Relaxed structures: In2GaAlN4

In In2GaAlN4, every Ga atom was replaced by B, Sc or Y. Each began in the structure of In2GaAlN4, and the atoms and the lattice relaxed within its symmetry.

In2GaAlN4 (Cm), relaxed in PBE:
{"group": "Cm", "cell": {"a": 12.498, "b": 3.366, "c": 5.83, "beta": 117.8}, "sites": [["Al", "2a", 0.0024, 0.5, 0.1687], ["Ga", "2a", 0.0023, 0, 0.67], ["In", "2a", 0.2505, 0, 0.5824], ["In", "2a", 0.2531, 0.5, 0.0875], ["N", "2a", 0.1728, 0.5, 0.3386], ["N", "2a", 0.1776, 0, 0.8449], ["N", "2a", 0.4491, 0, 0.7904], ["N", "2a", 0.4522, 0.5, 0.2775]]}

In2BAlN4 (Cm), unstable to distortion according to a learned potential, relaxed in PBE:
{"group": "Cm", "cell": {"a": 11.91, "b": 3.279, "c": 5.504, "beta": 116.22}, "sites": [["Al", "2a", 0.004, 0.5, 0.8272], ["B", "2a", 0.0106, 0, 0.3712], ["In", "2a", 0.2418, 0.5, 0.4114], ["In", "2a", 0.2639, 0, 0.9289], ["N", "2a", 0.1506, 0, 0.4923], ["N", "2a", 0.1745, 0.5, 0.9966], ["N", "2a", 0.452, 0.5, 0.5866], ["N", "2a", 0.4627, 0, 0.1458]]}

In2ScAlN4 (Cm), relaxed in PBE:
{"group": "Cm", "cell": {"a": 12.548, "b": 3.436, "c": 6.013, "beta": 118.55}, "sites": [["Al", "2a", 0.0011, 0.5, 0.1615], ["In", "2a", 0.246, 0, 0.581], ["In", "2a", 0.2558, 0.5, 0.0891], ["N", "2a", 0.1757, 0.5, 0.338], ["N", "2a", 0.1827, 0, 0.8528], ["N", "2a", 0.4461, 0, 0.8002], ["N", "2a", 0.4553, 0.5, 0.2692], ["Sc", "2a", 0.4973, 0.5, 0.6683]]}

In2ScAlN4 (Cm), held on the lattice of In2GaAlN4, relaxed in PBE:
{"group": "Cm", "cell": {"a": 12.498, "b": 3.366, "c": 5.83, "beta": 117.8}, "sites": [["Al", "2a", 0.0011, 0.5, 0.1624], ["In", "2a", 0.2475, 0, 0.5807], ["In", "2a", 0.2584, 0.5, 0.0925], ["N", "2a", 0.173, 0.5, 0.3355], ["N", "2a", 0.1824, 0, 0.8543], ["N", "2a", 0.4438, 0, 0.7965], ["N", "2a", 0.4547, 0.5, 0.268], ["Sc", "2a", 0.4992, 0.5, 0.67]]}
